Crystal record: Sr2Ni4CuSb3 (P-4m2)

This crystal was built from Sr2Rh4CuSb3 (P-4m2) by replacing Rh by Ni.

Method
Structure relaxed by r2SCAN in the program VASP. Also run on that structure: the hybrid HSE06 (VASP). Relaxed separately: PBEsol (GPAW) and the machine-learned potential SevenNet-l3i5.

Computing times, on virtual CPUs of a shared Intel Xeon server
Method | k-points | One run
r2SCAN (VASP) | 7×7×3 | not given
PBEsol (GPAW) | 7×7×3 | 81 s on 8 CPUs
HSE06 (VASP) | 8×8×4 | not given
SevenNet-l3i5 | n/a | under 1 s on 1 CPU
PBEsol+DMFT (w2dynamics) | 8×8×4 | not given
One run is the wall time to compute the 10-atom cell from scratch, at fixed geometry with those k-points, plus any analysis of its bands, orbitals and charges, which differs between methods. HSE06 (VASP) takes its exact exchange from every second k-point along each axis. DMFT's k-points and times are for primitive cells, which can have fewer atoms, and one run covers its bands and all the iterations of its loop.

The properties listed below are for a state with no moment on Ni. HSE06 tends to make a metal's bands too wide and its moments too large, so a GGA is often nearer to measurement. The density of states is a broadened average over interpolated bands, and can be 20% or more from the value at the Fermi level itself.

Structure
{"space_group": "P-4m2 (No. 115)", "abc_angstrom": [4.387, 4.387, 10.114], "angles": [90, 90, 90], "sites": [["Cu", "1c", 0.5, 0.5, 0.5], ["Sr", "2g", 0, 0.5, 0.2526], ["Ni", "1a", 0, 0, 0], ["Ni", "1b", 0.5, 0.5, 0], ["Ni", "2g", 0.5, 0, 0.3817], ["Sb", "1d", 0, 0, 0.5], ["Sb", "2g", 0.5, 0, 0.1298]]}

Stability
At 0 K, SevenNet-l3i5 finds it unstable, with imaginary vibration at the zone centre (down to 41i cm⁻¹).

Properties
Formation energy (eV/atom): r2SCAN gives −0.491, PBEsol gives −0.472, SevenNet-l3i5 gives −0.453
Volume per atom (Å³): r2SCAN gives 19.46, PBEsol gives 18.93, SevenNet-l3i5 gives 19.82
Density of states at E_F (states/eV per atom): r2SCAN gives 0.55, HSE06 gives 0.38, PBEsol gives 0.56

It has no band gap in r2SCAN, and the states at the Fermi level are mainly Ni d. It has none in HSE06 either. Dynamical mean-field theory (PBEsol+DMFT in w2dynamics; U = 8.5 eV and J = 0.93 eV on Ni d; a static U of 2 eV on Sb p) describes the paramagnet at 600 K. Such results depend on U and J, and some true Mott insulators stay metals. The paramagnet is a Fermi liquid. It has a mass enhancement of 1.4 and no large unscreened d moment.